Relaxed structures: Ge3N4

In Ge3N4, one Ge atom in 12 was replaced by Ga or Sb. All runs used one cell of 28 atoms, in which the atoms and the lattice relaxed.

Ga substituting for Ge in Ge3N4 (I-43d), 1 in 12, spin-polarized, relaxed in PBE (VASP):
{"group": "P-4", "cell": {"a": 6.878, "c": 6.927}, "sites": [["Ga", "1d", 0.5, 0.5, 0.5], ["Ge", "1a", 0, 0, 0], ["Ge", "2g", 0, 0.5, 0.7474], ["Ge", "4h", 0.1223, 0.7478, 0.3727], ["Ge", "4h", 0.249, 0.3773, 0.1247], ["N", "4h", 0.0291, 0.2764, 0.5966], ["N", "4h", 0.0299, 0.2201, 0.1517], ["N", "4h", 0.2225, 0.5277, 0.9006], ["N", "4h", 0.2699, 0.5271, 0.3434]]}
